Tetragonal NaAlSiTe4 from first principles

NaAlSiTe4 was modelled from AgAlSiS4 (I-4) by replacing Ag by Na, then replacing S by Te.

VASP relaxed the cell in HSE06, with PBE PAW potentials (Na_pv, Al, Si, Te_GW), a 520 eV cutoff, Gaussian smearing of 0.02 eV, 25% exact exchange screened at 0.2 1/Å, and energies, forces and stresses corrected to twice the k-points along each axis by r2SCAN's change. A copy was also relaxed with r2SCAN (VASP) and the machine-learned potential SevenNet-l3i5.

Computing times, on virtual CPUs of a shared Intel Xeon server
Method | k-points | One run
HSE06 (VASP) | 3×3×3 | 6.7 min on 2 CPUs
r2SCAN (VASP) | 6×6×6 | 4.5 min on 1 CPU
rSCAN (VASP) | 6×6×6 | 5.9 min on 2 CPUs
DSH (VASP) | 3×3×3 | 2.2 min on 4 CPUs
SevenNet-l3i5 | n/a | under 1 s on 1 CPU
One run is the wall time to compute the 7-atom cell from scratch, at fixed geometry with those k-points, plus any analysis of its bands, orbitals and charges, which differs between methods. One run of DSH (VASP) leaves out the run for its permittivity. Semilocal runs correct the energies, forces and stresses of HSE06 (VASP) for a coarse k-mesh, and a single run's time leaves them out.

Spin-orbit coupling is left out of the properties listed below, though the crystal holds Te. The HSE06 k-mesh is coarse, which can put its gap about 0.05 eV off.

Property | HSE06 | r2SCAN | SevenNet-l3i5
Band gap (eV) | 2.51 | 1.97 | n/a
Formation energy (eV/atom) | −0.505 | −0.507 | −0.417
Volume per atom (Å³) | 35.28 | 35.07 | 35.49
Bulk modulus (GPa) | n/a | n/a | 17
Harmonic-mean electron mass (m_e) | 2.253 | 1.785 | n/a
Harmonic-mean hole mass (m_e) | 0.65 | 0.67 | n/a

In HSE06 the gap is indirect; the valence edge is mainly Te p. Local-orbital vdW-DF-C09 in the program SIESTA disagrees on the harmonic-mean hole mass, giving 1.00 m_e.

At 0 K, PBEsol in the program VASP finds no imaginary vibration at the zone centre, though SevenNet-l3i5 finds a vibration that is very soft or unstable.

The crystal is tetragonal (I-4). Its primitive cell in extended XYZ format, in Å:
7
Lattice="-3.5042 3.5042 5.028 3.5042 -3.5042 5.028 3.5042 3.5042 -5.028" pbc="T T T"
Al 0 0 5.028
Si 3.504 0 2.514
Te 1.728 -1.393 3.63
Te 2.111 1.776 1.398
Te 1.776 4.897 -1.398
Te 1.393 1.728 6.426
Na 0 0 0